Cubic ScPt2Zn from first principles

ScPt2Zn was derived from ScAu2Zn (Fm-3m) by replacing Au by Pt.

Method
The geometry is from PBEsol (VASP, 500 eV cutoff) under symmetry constraints. Values from the hybrid HSE06 (VASP), the machine-learned potential PET-MAD-S 1.6 and r2SCAN (GPAW) follow a separate relaxation.

Computing times, on virtual CPUs of a shared AMD EPYC server
Method | k-points | One run
PBEsol (VASP) | 9×9×9 | not given
r2SCAN (GPAW) | 9×9×9 | 3.6 min on 2 CPUs
mBEEF (VASP) | 9×9×9 | not given
HSE06 (VASP) | 8×8×8 | not given
HSE12s (VASP) | 8×8×8 | not given
RPA@r2SCAN (VASP) | n/a | not given
PET-MAD-S 1.6 | n/a | under 1 s on 1 CPU
One run is the wall time to compute the 4-atom cell from scratch, at fixed geometry with those k-points, plus any analysis of its bands, orbitals and charges, which differs between methods. HSE06 (VASP) takes its exact exchange from every second k-point along each axis. The RPA's time for a cell covers about twenty starts of its program, on the primitive cell and several k-meshes, which count as one run.

A machine-learned potential finds that this structure, once disturbed, distorts and gains at least 59 meV per atom. The Fermi velocity is from interpolated bands, which at times puts it 10 to 20% too low. HSE06 tends to make a metal's bands too wide and its moments too large, so a GGA is often nearer to measurement. The density of states is a broadened average over interpolated bands, and can be 20% or more from the value at the Fermi level itself.

Structure
data_ScPt2Zn
_symmetry_space_group_name_H-M 'Fm-3m'
_symmetry_Int_Tables_number 225
_cell_length_a 6.295
_cell_length_b 6.295
_cell_length_c 6.295
_cell_angle_alpha 90
_cell_angle_beta 90
_cell_angle_gamma 90
loop_
_atom_site_label
_atom_site_fract_x
_atom_site_fract_y
_atom_site_fract_z
Sc1 0 0 0
Zn1 0 0 0.5
Pt1 0.25 0.25 0.25

Stability
At 0 K, PBEsol finds it unstable against strain, though local-orbital PBEsol in the program SIESTA finds no imaginary vibration at the zone centre. The RPA's numerical error is about 5 meV per atom in a crystal with a clear gap and 15 in one without, or at times three times that, so it doesn't resolve smaller differences. In RPA@r2SCAN (VASP), at the PBEsol geometry and so with some strain energy, this crystal's formation energy from the elements is −0.951 eV/atom.

Properties
Property | PBEsol | HSE06 | PET-MAD-S 1.6 | r2SCAN
Formation energy (eV/atom) | −0.903 | −1.073 | −1.003 | −0.991
Volume per atom (Å³) | 15.59 | 16.00 | 15.82 | 15.96
Density of states at E_F (states/eV per atom) | 0.54 | 0.39 | n/a | 0.50
Highest phonon at Γ (cm⁻¹) | 253 | n/a | 243 | n/a
Mean Fermi velocity (10⁵ m/s) | 6.6 | 9.0 | n/a | 7.2

It has no band gap in PBEsol. It has none in HSE06 or HSE12s either.